Relaxed structures: NaLaZr2O6

In NaLaZr2O6, every Zr atom was replaced by Ti, Sn or Hf. Each began in the structure of NaLaZr2O6, and the atoms and the lattice relaxed within its symmetry.

NaLaZr2O6 (P4/mmm), unstable to distortion according to a learned potential, relaxed in r2SCAN (VASP):
{"group": "P4/mmm", "cell": {"a": 4.088, "c": 8.338}, "sites": [["La", "1b", 0, 0, 0.5], ["Na", "1a", 0, 0, 0], ["O", "1c", 0.5, 0.5, 0], ["O", "1d", 0.5, 0.5, 0.5], ["O", "4i", 0, 0.5, 0.283], ["Zr", "2h", 0.5, 0.5, 0.2462]]}

NaLaZr2O6 (P4/mmm), unstable to distortion according to a learned potential, relaxed in LAK (VASP):
{"group": "P4/mmm", "cell": {"a": 4.117, "c": 8.399}, "sites": [["La", "1b", 0, 0, 0.5], ["Na", "1a", 0, 0, 0], ["O", "1c", 0.5, 0.5, 0], ["O", "1d", 0.5, 0.5, 0.5], ["O", "4i", 0, 0.5, 0.2817], ["Zr", "2h", 0.5, 0.5, 0.2454]]}

NaLaTi2O6 (P4/mmm), unstable to distortion according to a learned potential, relaxed in r2SCAN (VASP):
{"group": "P4/mmm", "cell": {"a": 3.866, "c": 7.827}, "sites": [["La", "1b", 0, 0, 0.5], ["Na", "1a", 0, 0, 0], ["O", "1c", 0.5, 0.5, 0], ["O", "1d", 0.5, 0.5, 0.5], ["O", "4i", 0, 0.5, 0.2662], ["Ti", "2h", 0.5, 0.5, 0.2399]]}

NaLaTi2O6 (P4/mmm), unstable to distortion according to a learned potential, relaxed in LAK (VASP):
{"group": "P4/mmm", "cell": {"a": 3.898, "c": 7.889}, "sites": [["La", "1b", 0, 0, 0.5], ["Na", "1a", 0, 0, 0], ["O", "1c", 0.5, 0.5, 0], ["O", "1d", 0.5, 0.5, 0.5], ["O", "4i", 0, 0.5, 0.2656], ["Ti", "2h", 0.5, 0.5, 0.2395]]}

NaLaSn2O6 (P4/mmm), unstable to distortion according to a learned potential, relaxed in r2SCAN (VASP):
{"group": "P4/mmm", "cell": {"a": 4.025, "c": 8.162}, "sites": [["La", "1b", 0, 0, 0.5], ["Na", "1a", 0, 0, 0], ["O", "1c", 0.5, 0.5, 0], ["O", "1d", 0.5, 0.5, 0.5], ["O", "4i", 0, 0.5, 0.279], ["Sn", "2h", 0.5, 0.5, 0.2442]]}

NaLaSn2O6 (P4/mmm), unstable to distortion according to a learned potential, relaxed in LAK (VASP):
{"group": "P4/mmm", "cell": {"a": 4.051, "c": 8.206}, "sites": [["La", "1b", 0, 0, 0.5], ["Na", "1a", 0, 0, 0], ["O", "1c", 0.5, 0.5, 0], ["O", "1d", 0.5, 0.5, 0.5], ["O", "4i", 0, 0.5, 0.2783], ["Sn", "2h", 0.5, 0.5, 0.2442]]}

NaLaHf2O6 (P4/mmm), unstable to distortion according to a learned potential, relaxed in r2SCAN (VASP):
{"group": "P4/mmm", "cell": {"a": 4.052, "c": 8.234}, "sites": [["Hf", "2h", 0.5, 0.5, 0.2453], ["La", "1b", 0, 0, 0.5], ["Na", "1a", 0, 0, 0], ["O", "1c", 0.5, 0.5, 0], ["O", "1d", 0.5, 0.5, 0.5], ["O", "4i", 0, 0.5, 0.2791]]}

NaLaHf2O6 (P4/mmm), unstable to distortion according to a learned potential, relaxed in LAK (VASP):
{"group": "P4/mmm", "cell": {"a": 4.078, "c": 8.285}, "sites": [["Hf", "2h", 0.5, 0.5, 0.2444], ["La", "1b", 0, 0, 0.5], ["Na", "1a", 0, 0, 0], ["O", "1c", 0.5, 0.5, 0], ["O", "1d", 0.5, 0.5, 0.5], ["O", "4i", 0, 0.5, 0.2777]]}

NaLaTi2O6 (P4/mmm), held on the lattice of NaLaZr2O6, relaxed in r2SCAN (VASP):
{"group": "P4/mmm", "cell": {"a": 4.088, "c": 8.338}, "sites": [["La", "1b", 0, 0, 0.5], ["Na", "1a", 0, 0, 0], ["O", "1c", 0.5, 0.5, 0], ["O", "1d", 0.5, 0.5, 0.5], ["O", "4i", 0, 0.5, 0.2715], ["Ti", "2h", 0.5, 0.5, 0.243]]}

NaLaTi2O6 (P4/mmm), held on the lattice of NaLaZr2O6, relaxed in PBE (VASP):
{"group": "P4/mmm", "cell": {"a": 4.111, "c": 8.374}, "sites": [["La", "1b", 0, 0, 0.5], ["Na", "1a", 0, 0, 0], ["O", "1c", 0.5, 0.5, 0], ["O", "1d", 0.5, 0.5, 0.5], ["O", "4i", 0, 0.5, 0.2721], ["Ti", "2h", 0.5, 0.5, 0.2439]]}

NaLaTi2O6 (P4/mmm), held on the lattice of NaLaZr2O6, relaxed in LAK (VASP):
{"group": "P4/mmm", "cell": {"a": 4.117, "c": 8.399}, "sites": [["La", "1b", 0, 0, 0.5], ["Na", "1a", 0, 0, 0], ["O", "1c", 0.5, 0.5, 0], ["O", "1d", 0.5, 0.5, 0.5], ["O", "4i", 0, 0.5, 0.2708], ["Ti", "2h", 0.5, 0.5, 0.2422]]}
